Crystal record: Mg5SSe4 (I-4)

This crystal was derived from Zn5SSe4 (I-4; itself made from ZnSe by substitution) by replacing Zn by Mg.

How was it computed?
The geometry is from PBEsol (VASP, 450 eV cutoff) under symmetry constraints. Single-point runs followed with the hybrid HSE06 (VASP). Values from the machine-learned potential PET-MAD-S 1.6 follow a separate relaxation.

Computing times, on virtual CPUs of a shared Intel Xeon server
Method | k-points | One run
PBEsol (VASP) | 5×5×5 | not given
r2SCAN (GPAW) | 5×5×5 | 6.2 min on 8 CPUs
HSE06 (VASP) | 3×3×3 | not given
DSH (VASP) | 3×3×3 | not given
HSE06+BSE (VASP) | 5×5×5 | not given
PET-MAD-S 1.6 | n/a | under 1 s on 1 CPU
One run is the wall time to compute the 10-atom cell from scratch, at fixed geometry with those k-points, plus any analysis of its bands, orbitals and charges, which differs between methods. One run of DSH (VASP) leaves out the run for its permittivity. The time of a method with +BSE in its name includes its semilocal bands and screening, but not the run whose gap it borrows.

The formation energy's elemental references include the S8 molecule.

What does the calculation predict?
Property | Method and value
Band gap (eV) | PBEsol gives 2.64, HSE06 gives 3.78
Formation energy (eV/atom) | PBEsol gives −1.252, PET-MAD-S 1.6 gives −1.511
Volume per atom (Å³) | PBEsol gives 25.38, PET-MAD-S 1.6 gives 25.61
Bulk modulus (GPa) | PBEsol gives 50, PET-MAD-S 1.6 gives 49
Harmonic-mean electron mass (m_e) | PBEsol gives 0.196
Harmonic-mean hole mass (m_e) | PBEsol gives 0.54

In PBEsol the gap is direct; the valence edge is mainly Se p; the conduction edge is mainly Se s and Mg s. AK13 in the program VASP disagrees on the harmonic-mean hole mass, giving 0.96 m_e. Excitons were added by the Bethe-Salpeter equation (HSE06+BSE, in VASP), on r2SCAN bands moved rigidly to the gap of HSE06. The equation's k-mesh and limited bands can put its refractive index 5% off, or 10% near the absorption edge. HSE06's gap is often 1 to 3 eV too narrow in a wide-gap crystal, and about 1 eV in a thin film, which puts the excitons too low by as much, and an index up to 15% too high. In HSE06+BSE, the mean refractive index at 589 nm is 2.37.

What is known of its stability?
At 0 K, PBEsol finds no imaginary vibration at the zone centre.

Where are the atoms?
The crystal is tetragonal (I-4). Its primitive cell in fractional coordinates:
a, b, c = 7.198, 7.198, 7.198 Å; α, β, γ = 99.6°, 99.6°, 131.8°
S 0.75 0.25 0.5
Mg 0.1839 0.5862 0.7906
Mg 0.7957 0.3934 0.2094
Mg 0.4138 0.2043 0.5977
Mg 0 0 0
Mg 0.6066 0.8161 0.4023
Se 0.3508 0.0477 0.8981
Se 0.9523 0.8504 0.3031
Se 0.5473 0.6492 0.6969
Se 0.1496 0.4527 0.1019